Relaxed structures: Mg4Zn3

One point defect at a time was put into Mg4Zn3: Mg vacancy (next to 2 Mg and 6 Zn); Zn vacancy; B interstitial. The perfect cell has 28 atoms. Its lattice was held, and the atoms relaxed.

Mg4Zn3 (R-3), relaxed in r2SCAN+rVV10:
{"group": "R-3", "cell": {"a": 12.281, "c": 5.747}, "sites": [["Mg", "3a", 0, 0, 0], ["Mg", "3b", 0, 0, 0.5], ["Mg", "18f", 0.0511, 0.8022, 0.181], ["Zn", "18f", 0.0504, 0.8162, 0.6878]]}

A neutral Mg vacancy (next to 2 Mg and 6 Zn) in Mg4Zn3 (R-3), 28-atom cell, relaxed in r2SCAN:
{"group": "R-3", "cell": {"a": 12.32, "c": 11.536}, "sites": [["Mg", "3a", 0, 0, 0], ["Mg", "6c", 0, 0, 0.2704], ["Mg", "18f", 0.0412, 0.2541, 0.6712], ["Mg", "18f", 0.0581, 0.2505, 0.1701], ["Zn", "18f", 0.0346, 0.1962, 0.4301], ["Zn", "18f", 0.0541, 0.2319, 0.9123]]}

A neutral Mg vacancy (next to 2 Mg and 6 Zn) in Mg4Zn3 (R-3), 28-atom cell, relaxed in PBEsol:
{"group": "R-3", "cell": {"a": 12.303, "c": 11.51}, "sites": [["Mg", "3a", 0, 0, 0], ["Mg", "6c", 0, 0, 0.2719], ["Mg", "18f", 0.0399, 0.2545, 0.6712], ["Mg", "18f", 0.059, 0.2506, 0.1698], ["Zn", "18f", 0.0338, 0.1955, 0.4303], ["Zn", "18f", 0.0555, 0.2331, 0.912]]}

A neutral Mg vacancy (next to 2 Mg and 6 Zn) in Mg4Zn3 (R-3), 28-atom cell, relaxed in r2SCAN+rVV10:
{"group": "R-3", "cell": {"a": 12.281, "c": 11.494}, "sites": [["Mg", "3a", 0, 0, 0], ["Mg", "6c", 0, 0, 0.2703], ["Mg", "18f", 0.041, 0.254, 0.6715], ["Mg", "18f", 0.0581, 0.2506, 0.1704], ["Zn", "18f", 0.0344, 0.1959, 0.4302], ["Zn", "18f", 0.054, 0.2318, 0.9128]]}

A neutral Zn vacancy in Mg4Zn3 (R-3), 28-atom cell, relaxed in r2SCAN (doubtful: the result may have an error that comes from the set-up or the analysis):
27
Lattice="0 -7.1132 -3.8454 6.1602 -3.5566 3.8454 -6.1602 -3.5566 3.8454" pbc="T T T"
Mg 0.218 -7.061 -1.019
Zn 1.703 -9.086 0.118
Zn -2.427 -7.576 0.065
Zn 0.866 -4.608 0.116
Mg -0.971 -9.781 0.896
Mg 2.777 -6.588 0.949
Mg -1.818 -4.948 0.917
Mg 3.332 -11.222 1.048
Mg -5.141 -8.076 1.03
Mg 1.812 -2.065 1.002
Zn 4.487 -8.774 1.826
Zn -0.839 -2.404 1.836
Mg -0.012 -7.127 1.883
Zn 0.728 -11.751 2.047
Zn -4.396 -5.525 2.018
Zn 3.573 -4.05 2.042
Mg -1.97 -12.046 2.793
Mg 5.266 -6.231 2.804
Mg -2.729 -7.741 2.932
Mg -3.449 -3.003 2.901
Mg 1.874 -9.223 2.963
Mg 0.864 -4.458 2.951
Zn -0.777 -9.676 3.728
Zn 2.544 -6.577 3.774
Zn -1.772 -5.205 3.765
Mg 6.018 -3.526 3.799
Mg -0.013 -7.155 4.776

A neutral Zn vacancy in Mg4Zn3 (R-3), 28-atom cell, relaxed in PBEsol (doubtful: the result may have an error that comes from the set-up or the analysis):
27
Lattice="0 -7.1032 -3.8368 6.1515 -3.5516 3.8368 -6.1515 -3.5516 3.8368" pbc="T T T"
Mg 0.272 -7.032 -1.032
Zn -2.391 -7.551 0.045
Zn 1.679 -9.083 0.132
Zn 0.874 -4.595 0.128
Mg -0.994 -9.778 0.898
Mg 2.785 -6.587 0.949
Mg -1.808 -4.924 0.913
Mg 3.306 -11.201 1.044
Mg -5.108 -8.065 1.032
Mg 1.796 -2.064 0.998
Zn 4.494 -8.766 1.817
Zn -0.85 -2.374 1.847
Mg -0.009 -7.12 1.867
Zn -4.37 -5.521 2.021
Zn 3.556 -4.051 2.035
Zn 0.708 -11.729 2.053
Mg -2.003 -12.023 2.773
Mg 5.268 -6.222 2.798
Mg -2.719 -7.76 2.92
Mg -3.453 -2.993 2.902
Mg 1.884 -9.208 2.965
Mg 0.845 -4.448 2.951
Zn -0.758 -9.687 3.723
Zn -1.785 -5.215 3.744
Zn 2.541 -6.559 3.765
Mg 5.991 -3.507 3.788
Mg -0.015 -7.156 4.762

A neutral Zn vacancy in Mg4Zn3 (R-3), 28-atom cell, relaxed in r2SCAN+rVV10 (doubtful: the result may have an error that comes from the set-up or the analysis):
27
Lattice="0 -7.0906 -3.8313 6.1407 -3.5453 3.8313 -6.1407 -3.5453 3.8313" pbc="T T T"
Mg 0.225 -7.035 -1.017
Zn 1.696 -9.061 0.117
Zn -2.415 -7.55 0.059
Zn 0.863 -4.587 0.117
Mg -0.971 -9.75 0.896
Mg 2.767 -6.567 0.946
Mg -1.811 -4.933 0.916
Mg 3.322 -11.188 1.043
Mg -5.122 -8.054 1.026
Mg 1.806 -2.053 0.997
Zn 4.472 -8.745 1.822
Zn -0.837 -2.398 1.833
Mg -0.011 -7.104 1.875
Zn 0.725 -11.713 2.037
Zn -4.384 -5.509 2.007
Zn 3.559 -4.034 2.03
Mg -1.967 -12.005 2.783
Mg 5.248 -6.21 2.795
Mg -2.72 -7.72 2.917
Mg 0.861 -4.445 2.94
Mg -3.44 -2.996 2.896
Mg 1.868 -9.194 2.951
Zn -0.77 -9.647 3.721
Zn 2.537 -6.56 3.762
Zn -1.765 -5.191 3.751
Mg 5.996 -3.512 3.784
Mg -0.012 -7.132 4.758

A neutral B interstitial in Mg4Zn3 (R-3), 28-atom cell, relaxed in r2SCAN:
29
Lattice="0 -7.1132 -3.8454 6.1602 -3.5566 3.8454 -6.1602 -3.5566 3.8454" pbc="T T T"
Mg 0.061 -7.092 -0.977
B -4.215 -8.579 -0.338
Mg -6.006 -10.543 -0.076
Zn 0.799 -4.258 0.137
Zn -2.367 -7.739 0.169
Zn 1.808 -9.136 0.308
Mg 2.594 -6.367 0.711
Mg -0.801 -9.885 0.798
Mg -1.74 -5.133 0.863
Mg 3.433 -11.362 1.13
Mg 1.942 -1.917 1.19
Mg -5.766 -7.931 1.258
Zn -3.661 -9.825 1.481
Zn -0.653 -2.576 1.767
Zn 0.69 -11.957 1.851
Zn 3.961 -8.646 1.878
Mg 0.049 -7.325 1.926
Zn 3.664 -3.888 1.983
Zn -4.664 -5.625 2.303
Mg -3.211 -3.344 2.601
Mg -1.943 -11.976 2.908
Mg -2.785 -7.48 2.949
Mg 4.966 -6.087 2.865
Mg 1.057 -4.569 2.9
Mg 1.704 -9.673 3.17
Zn 2.492 -6.959 3.515
Zn -1.037 -9.5 3.62
Zn -1.525 -5.279 3.94
Mg 0.068 -7.355 4.764

A neutral B interstitial in Mg4Zn3 (R-3), 28-atom cell, relaxed in PBEsol:
29
Lattice="0 -7.1032 -3.8368 6.1515 -3.5516 3.8368 -6.1515 -3.5516 3.8368" pbc="T T T"
Mg 0.066 -7.08 -0.978
B -4.205 -8.57 -0.336
Mg -5.997 -10.53 -0.077
Zn 0.794 -4.233 0.142
Zn -2.354 -7.728 0.167
Zn 1.812 -9.122 0.314
Mg 2.587 -6.349 0.706
Mg -0.798 -9.876 0.786
Mg -1.734 -5.129 0.861
Mg 3.422 -11.353 1.134
Mg 1.945 -1.902 1.197
Mg -5.765 -7.922 1.259
Zn -3.652 -9.806 1.477
Zn 0.686 -11.946 1.843
Zn -0.652 -2.568 1.759
Zn 3.945 -8.635 1.877
Mg 0.052 -7.32 1.92
Zn 3.659 -3.873 1.978
Zn -4.665 -5.622 2.308
Mg -3.202 -3.346 2.593
Mg -1.936 -11.954 2.906
Mg -2.787 -7.469 2.933
Mg 4.946 -6.076 2.853
Mg 1.062 -4.56 2.894
Mg 1.701 -9.667 3.173
Zn 2.483 -6.955 3.505
Zn -1.039 -9.486 3.598
Zn -1.518 -5.28 3.933
Mg 0.07 -7.352 4.754

A neutral B interstitial in Mg4Zn3 (R-3), 28-atom cell, relaxed in r2SCAN+rVV10:
29
Lattice="0 -7.0906 -3.8313 6.1407 -3.5453 3.8313 -6.1407 -3.5453 3.8313" pbc="T T T"
Mg 0.062 -7.066 -0.974
B -4.203 -8.553 -0.336
Mg -5.989 -10.51 -0.075
Zn 0.799 -4.247 0.137
Zn -2.358 -7.711 0.166
Zn 1.799 -9.112 0.304
Mg 2.587 -6.351 0.71
Mg -0.804 -9.851 0.798
Mg -1.733 -5.116 0.863
Mg 3.422 -11.327 1.122
Mg 1.935 -1.911 1.183
Mg -5.75 -7.906 1.255
Zn -3.648 -9.796 1.48
Zn 0.685 -11.913 1.84
Zn -0.65 -2.565 1.765
Zn 3.95 -8.621 1.873
Mg 0.049 -7.3 1.92
Zn 3.65 -3.879 1.971
Zn -4.644 -5.608 2.287
Mg -3.2 -3.334 2.59
Mg -1.938 -11.941 2.898
Mg -2.776 -7.459 2.935
Mg 4.954 -6.067 2.857
Mg 1.051 -4.554 2.888
Mg 1.698 -9.638 3.158
Zn 2.487 -6.934 3.506
Zn -1.033 -9.471 3.613
Zn -1.522 -5.263 3.926
Mg 0.068 -7.329 4.747
